AgCu6In5 (P3m1)

The starting structure is that of Cu (P6_3/mmc), with 1/12 of the Cu replaced by Ag and 5/12 of the Cu replaced by In in one ordered arrangement.

We optimised the atoms and lattice with plane-wave r2SCAN in VASP, keeping the symmetry. For comparison we relaxed it with PBEsol (VASP) and the machine-learned potential MACE-MPA-0.

Computing times, on virtual CPUs of a shared Intel Xeon server
Method | k-points | One run
r2SCAN (VASP) | 13×13×2 | 3.9 min on 16 CPUs
PBEsol (VASP) | 13×13×2 | 3.1 min on 6 CPUs
r2SCAN+D3(BJ) (VASP) | 13×13×2 | 43 min on 8 CPUs
MACE-MPA-0 | n/a | under 1 s on 1 CPU
One run is the wall time to compute the 12-atom cell from scratch, at fixed geometry with those k-points, plus any analysis of its bands, orbitals and charges, which differs between methods.

A machine-learned potential finds that this structure, once disturbed, distorts and gains at least 134 meV per atom. The density of states is a broadened average over interpolated bands, and can be 20% or more from the value at the Fermi level itself. The k-mesh alone can make changes of about 3% in the density of states, so its trend here is hardly resolved.

The crystal is trigonal (P3m1). Its primitive cell in POSCAR format:
AgCu6In5
1.0
3.086 0 0
-1.543 2.6726 0
0 0 25.7817
Cu Ag In
6 1 5
Direct
0.3333 0.6667 0.0125
0.3333 0.6667 0.4064
0.6667 0.3333 0.4719
0.6667 0.3333 0.6324
0.3333 0.6667 0.6984
0.6667 0.3333 0.9475
0.3333 0.6667 0.8705
0.6667 0.3333 0.0943
0.3333 0.6667 0.2103
0.6667 0.3333 0.325
0.3333 0.6667 0.5522
0.6667 0.3333 0.7784

Formation energy (eV/atom): r2SCAN gives 0.206, PBEsol gives 0.204, MACE-MPA-0 gives 0.194
Volume per atom (Å³): r2SCAN gives 17.72, PBEsol gives 17.26, MACE-MPA-0 gives 18.46
Bulk modulus (GPa): MACE-MPA-0 gives 62
Density of states within 0.4 eV of E_F (states/eV per atom): r2SCAN gives 0.33, PBEsol gives 0.35

It has no band gap in r2SCAN.

At 0 K, MACE-MPA-0 finds it unstable, with imaginary vibration in a supercell of 48 atoms (down to 69i cm⁻¹). In r2SCAN it is unstable against its elements.